Relaxed structures: V2Al3

In V2Al3, every Al atom was replaced by Ga or In. Each began in the structure of V2Al3, and the atoms and the lattice relaxed within its symmetry.

V2Al3 (C2/m), relaxed in HSE12:
{"group": "C2/m", "cell": {"a": 9.125, "b": 3.35, "c": 6.407, "beta": 133.72}, "sites": [["Al", "2a", 0, 0, 0], ["Al", "4i", 0.1841, 0, 0.777], ["V", "4i", 0.1128, 0.5, 0.3867]]}

V2Ga3 (C2/m), relaxed in PBEsol:
{"group": "C2/m", "cell": {"a": 9.05, "b": 3.36, "c": 6.306, "beta": 132.75}, "sites": [["Ga", "2a", 0, 0, 0], ["Ga", "4i", 0.1848, 0, 0.7769], ["V", "4i", 0.1081, 0.5, 0.3871]]}

V2Ga3 (C2/m), relaxed in HSE06:
{"group": "C2/m", "cell": {"a": 9.099, "b": 3.366, "c": 6.366, "beta": 132.92}, "sites": [["Ga", "2a", 0, 0, 0], ["Ga", "4i", 0.1842, 0, 0.7754], ["V", "4i", 0.1117, 0.5, 0.3884]]}

V2Ga3 (C2/m), relaxed in HSE12:
{"group": "C2/m", "cell": {"a": 9.073, "b": 3.363, "c": 6.348, "beta": 132.96}, "sites": [["Ga", "2a", 0, 0, 0], ["Ga", "4i", 0.1845, 0, 0.7756], ["V", "4i", 0.1118, 0.5, 0.388]]}

V2In3 (C2/m), relaxed in PBEsol:
{"group": "C2/m", "cell": {"a": 10.388, "b": 3.024, "c": 7.322, "beta": 125.91}, "sites": [["In", "2a", 0, 0, 0], ["In", "4i", 0.1544, 0, 0.7477], ["V", "4i", 0.1397, 0.5, 0.407]]}

V2In3 (C2/m), relaxed in r2SCAN+SOC:
{"group": "C2/m", "cell": {"a": 10.496, "b": 3.035, "c": 7.384, "beta": 125.82}, "sites": [["In", "2a", 0, 0, 0], ["In", "4i", 0.154, 0, 0.7466], ["V", "4i", 0.1401, 0.5, 0.4073]]}

V2In3 (C2/m), relaxed in HSE06:
{"group": "C2/m", "cell": {"a": 10.544, "b": 2.993, "c": 7.401, "beta": 125.25}, "sites": [["In", "2a", 0, 0, 0], ["In", "4i", 0.1541, 0, 0.7464], ["V", "4i", 0.1431, 0.5, 0.4086]]}

V2In3 (C2/m), relaxed in HSE12:
{"group": "C2/m", "cell": {"a": 10.526, "b": 2.987, "c": 7.384, "beta": 125.31}, "sites": [["In", "2a", 0, 0, 0], ["In", "4i", 0.1544, 0, 0.7464], ["V", "4i", 0.1426, 0.5, 0.4086]]}

V2Ga3 (C2/m), held on the lattice of V2Al3, relaxed in r2SCAN:
{"group": "C2/m", "cell": {"a": 9.144, "b": 3.382, "c": 6.42, "beta": 133.77}, "sites": [["Ga", "2a", 0, 0, 0], ["Ga", "4i", 0.186, 0, 0.778], ["V", "4i", 0.1086, 0.5, 0.3868]]}

V2Ga3 (C2/m), held on the lattice of V2Al3, relaxed in PBEsol:
{"group": "C2/m", "cell": {"a": 9.144, "b": 3.349, "c": 6.428, "beta": 133.69}, "sites": [["Ga", "2a", 0, 0, 0], ["Ga", "4i", 0.1846, 0, 0.7763], ["V", "4i", 0.1095, 0.5, 0.3882]]}

V2Ga3 (C2/m), held on the lattice of V2Al3, relaxed in HSE06:
{"group": "C2/m", "cell": {"a": 9.142, "b": 3.357, "c": 6.421, "beta": 133.7}, "sites": [["Ga", "2a", 0, 0, 0], ["Ga", "4i", 0.1845, 0, 0.7759], ["V", "4i", 0.112, 0.5, 0.3884]]}

V2Ga3 (C2/m), held on the lattice of V2Al3, relaxed in HSE12:
{"group": "C2/m", "cell": {"a": 9.125, "b": 3.35, "c": 6.407, "beta": 133.73}, "sites": [["Ga", "2a", 0, 0, 0], ["Ga", "4i", 0.1847, 0, 0.7759], ["V", "4i", 0.1122, 0.5, 0.3882]]}
